Computed properties of LaRhSi2 (Cmcm)

The starting structure is a calculated one from the Open Quantum Materials Database.

VASP relaxed the cell in r2SCAN, with PBE PAW potentials (Si, Rh_pv, La), a 450 eV cutoff, Gaussian smearing of 0.1 eV. A copy was also relaxed with PBEsol (Quantum ESPRESSO) and the machine-learned potential MACE-MPA-0.

Computing times, on virtual CPUs of a shared AMD EPYC server
Method | k-points | One run
r2SCAN (VASP) | 9×9×9 | not given
r2SCAN (GPAW) | 9×9×9 | 86 min on 8 CPUs
PBEsol (Quantum ESPRESSO) | 9×9×9 | not given
r2SCAN-L (VASP) | 9×9×9 | not given
MACE-MPA-0 | n/a | under 1 s on 1 CPU
PBEsol+DMFT (w2dynamics) | 8×8×8 | not given
One run is the wall time to compute the 8-atom cell from scratch, at fixed geometry with those k-points, plus any analysis of its bands, orbitals and charges, which differs between methods. DMFT's k-points and times are for primitive cells, which can have fewer atoms, and one run covers its bands and all the iterations of its loop.

The density of states is a broadened average over interpolated bands, and can be 20% or more from the value at the Fermi level itself. The k-mesh alone can make changes of about 3% in the density of states, so its trend here is hardly resolved.

The crystal is orthorhombic (Cmcm). Its primitive cell in JSON:
{"lattice_angstrom": [[0.0, -4.2021, 0.0], [0.0, 0.0, -4.3349], [8.4805, 0.0, -2.1674]], "species": ["Si", "Si", "Si", "Si", "Rh", "Rh", "La", "La"], "fractional": [[0.75, 0.5399, 0.9201], [0.25, 0.4601, 0.0799], [0.75, 0.2492, 0.5016], [0.25, 0.7508, 0.4984], [0.75, 0.6805, 0.639], [0.25, 0.3195, 0.361], [0.75, 0.8941, 0.2118], [0.25, 0.1059, 0.7882]]}

Method | Formation energy (eV/atom) | Volume per atom (Å³) | Bulk modulus (GPa) | Density of states at E_F (states/eV per atom)
r2SCAN | −0.995 | 19.31 | n/a | 0.51
PBEsol | −0.987 | 18.82 | n/a | 0.54
MACE-MPA-0 | −0.959 | 19.52 | 99 | n/a

It has no band gap in r2SCAN. Dynamical mean-field theory (PBEsol+DMFT in w2dynamics; U = 4.5 eV and J = 0.67 eV on Rh d; no 4f states) describes the paramagnet at 600 K. Such results depend on U and J. The paramagnet is a Fermi liquid. It has a mass enhancement of 1.0 and no large unscreened d moment.

At 0 K, MACE-MPA-0 finds no imaginary vibration in a supercell of 32 atoms.